Relaxed structures: InGa3As4

Biaxial strain was applied to InGa3As4 in the (001) plane. Positive strain is tensile. The atoms and the rest of the lattice relaxed, so that the only stress is the imposed one.

InGa3As4 (Amm2), relaxed in LDA (SIESTA):
{"group": "Amm2", "cell": {"a": 4.061, "b": 8.128, "c": 11.491}, "sites": [["As", "2b", 0.5, 0, 0.375], ["As", "2b", 0.5, 0, 0.865], ["As", "4d", 0, 0.2405, 0.6297], ["Ga", "2a", 0, 0, 0.5], ["Ga", "4e", 0.5, 0.2496, 0.2499], ["In", "2a", 0, 0, 0.0008]]}

InGa3As4 (Amm2), +1.5% biaxial strain in the (001) plane, relaxed in r2SCAN (VASP):
{"group": "Amm2", "cell": {"a": 4.148, "b": 8.3, "c": 11.408}, "sites": [["As", "2b", 0.5, 0, 0.3748], ["As", "2b", 0.5, 0, 0.865], ["As", "4d", 0, 0.2404, 0.6298], ["Ga", "2a", 0, 0, 0.5002], ["Ga", "4e", 0.5, 0.2495, 0.7499], ["In", "2a", 0, 0, 0.0006]]}

InGa3As4 (Amm2), +1.5% biaxial strain in the (001) plane, relaxed in PBEsol (VASP):
{"group": "Amm2", "cell": {"a": 4.139, "b": 8.295, "c": 11.378}, "sites": [["As", "2b", 0.5, 0, 0.3747], ["As", "2b", 0.5, 0, 0.8651], ["As", "4d", 0, 0.2402, 0.6297], ["Ga", "2a", 0, 0, 0.4999], ["Ga", "4e", 0.5, 0.2499, 0.7499], ["In", "2a", 0, 0, 0.001]]}

InGa3As4 (Amm2), +3% biaxial strain in the (001) plane, relaxed in r2SCAN (VASP):
{"group": "Amm2", "cell": {"a": 4.21, "b": 8.423, "c": 11.242}, "sites": [["As", "2b", 0.5, 0, 0.3744], ["As", "2b", 0.5, 0, 0.8654], ["As", "4d", 0, 0.2401, 0.6297], ["Ga", "2a", 0, 0, 0.5], ["Ga", "4e", 0.5, 0.249, 0.7498], ["In", "2a", 0, 0, 0.001]]}

InGa3As4 (Amm2), +3% biaxial strain in the (001) plane, relaxed in PBEsol (VASP):
{"group": "Amm2", "cell": {"a": 4.201, "b": 8.417, "c": 11.204}, "sites": [["As", "2b", 0.5, 0, 0.3746], ["As", "2b", 0.5, 0, 0.8652], ["As", "4d", 0, 0.2402, 0.6297], ["Ga", "2a", 0, 0, 0.4999], ["Ga", "4e", 0.5, 0.2497, 0.7499], ["In", "2a", 0, 0, 0.001]]}

InGa3As4 (Amm2), +4.5% biaxial strain in the (001) plane, relaxed in r2SCAN (VASP):
{"group": "Amm2", "cell": {"a": 4.271, "b": 8.545, "c": 11.083}, "sites": [["As", "2b", 0.5, 0, 0.3745], ["As", "2b", 0.5, 0, 0.8655], ["As", "4d", 0, 0.2402, 0.6297], ["Ga", "2a", 0, 0, 0.5001], ["Ga", "4e", 0.5, 0.2492, 0.7498], ["In", "2a", 0, 0, 0.0009]]}

InGa3As4 (Amm2), +4.5% biaxial strain in the (001) plane, relaxed in PBEsol (VASP):
{"group": "Amm2", "cell": {"a": 4.262, "b": 8.54, "c": 11.024}, "sites": [["As", "2b", 0.5, 0, 0.3745], ["As", "2b", 0.5, 0, 0.8652], ["As", "4d", 0, 0.2404, 0.6297], ["Ga", "2a", 0, 0, 0.5001], ["Ga", "4e", 0.5, 0.2496, 0.7499], ["In", "2a", 0, 0, 0.001]]}

InGa3As4 (Amm2), +4.5% biaxial strain in the (001) plane, relaxed in LDA (SIESTA):
{"group": "Amm2", "cell": {"a": 4.243, "b": 8.494, "c": 10.968}, "sites": [["As", "2b", 0.5, 0, 0.3745], ["As", "2b", 0.5, 0, 0.8655], ["As", "4d", 0, 0.2405, 0.6296], ["Ga", "2a", 0, 0, 0.4999], ["Ga", "4e", 0.5, 0.2497, 0.7499], ["In", "2a", 0, 0, 0.001]]}

InGa3As4 (Amm2), +4.5% biaxial strain in the (001) plane, other dimensions held, relaxed in r2SCAN (VASP):
{"group": "Amm2", "cell": {"a": 4.271, "b": 8.545, "c": 11.568}, "sites": [["As", "2b", 0.5, 0, 0.3746], ["As", "2b", 0.5, 0, 0.8657], ["As", "4d", 0, 0.2407, 0.6294], ["Ga", "2a", 0, 0, 0.5005], ["Ga", "4e", 0.5, 0.2485, 0.7499], ["In", "2a", 0, 0, 0.0004]]}

InGa3As4 (Amm2), +4.5% biaxial strain in the (001) plane, other dimensions held, relaxed in PBEsol (VASP):
{"group": "Amm2", "cell": {"a": 4.262, "b": 8.54, "c": 11.556}, "sites": [["As", "2b", 0.5, 0, 0.3747], ["As", "2b", 0.5, 0, 0.8657], ["As", "4d", 0, 0.2408, 0.6294], ["Ga", "2a", 0, 0, 0.5003], ["Ga", "4e", 0.5, 0.249, 0.7499], ["In", "2a", 0, 0, 0.0006]]}
